Relaxed structures: TiPdGe

In TiPdGe, a fraction x of the Ge atoms was replaced by Si. Every composition used one cell of 9 atoms with 3 of these sites, and the atoms and the lattice relaxed.

TiPdGe (P-62m), relaxed in mBEEF (VASP):
{"group": "P-62m", "cell": {"a": 6.54, "c": 3.715}, "sites": [["Ge", "1a", 0, 0, 0], ["Ge", "2d", "1/3", "2/3", 0.5], ["Pd", "3g", 0, 0.741, 0.5], ["Ti", "3f", 0, 0.4118, 0]]}

Ti3Pd3SiGe2 (P-62m), relaxed in PBEsol (VASP):
{"group": "P-62m", "cell": {"a": 6.525, "c": 3.647}, "sites": [["Ge", "2d", "1/3", "2/3", 0.5], ["Pd", "3g", 0, 0.7484, 0.5], ["Si", "1a", 0, 0, 0], ["Ti", "3f", 0, 0.4108, 0]]}

Ti3Pd3SiGe2 (P-62m), relaxed in mBEEF (VASP):
{"group": "P-62m", "cell": {"a": 6.522, "c": 3.651}, "sites": [["Ge", "2d", "1/3", "2/3", 0.5], ["Pd", "3g", 0, 0.7475, 0.5], ["Si", "1a", 0, 0, 0], ["Ti", "3f", 0, 0.4095, 0]]}

Ti3Pd3Si2Ge (P-6), relaxed in PBEsol (VASP):
{"group": "P-6", "cell": {"a": 6.454, "c": 3.675}, "sites": [["Ge", "1f", "2/3", "1/3", 0.5], ["Pd", "3k", 0.0087, 0.7504, 0.5], ["Si", "1a", 0, 0, 0], ["Si", "1d", "1/3", "2/3", 0.5], ["Ti", "3j", 0.0037, 0.415, 0]]}

Ti3Pd3Si2Ge (P-6), relaxed in mBEEF (VASP):
{"group": "P-6", "cell": {"a": 6.457, "c": 3.676}, "sites": [["Ge", "1f", "2/3", "1/3", 0.5], ["Pd", "3k", 0.0076, 0.7493, 0.5], ["Si", "1a", 0, 0, 0], ["Si", "1d", "1/3", "2/3", 0.5], ["Ti", "3j", 0.0043, 0.4147, 0]]}

TiPdSi (P-62m), relaxed in PBEsol (VASP):
{"group": "P-62m", "cell": {"a": 6.385, "c": 3.699}, "sites": [["Pd", "3g", 0, 0.7439, 0.5], ["Si", "1a", 0, 0, 0], ["Si", "2d", "1/3", "2/3", 0.5], ["Ti", "3f", 0, 0.4149, 0]]}

TiPdSi (P-62m), relaxed in mBEEF (VASP):
{"group": "P-62m", "cell": {"a": 6.378, "c": 3.71}, "sites": [["Pd", "3g", 0, 0.744, 0.5], ["Si", "1a", 0, 0, 0], ["Si", "2d", "1/3", "2/3", 0.5], ["Ti", "3f", 0, 0.4152, 0]]}
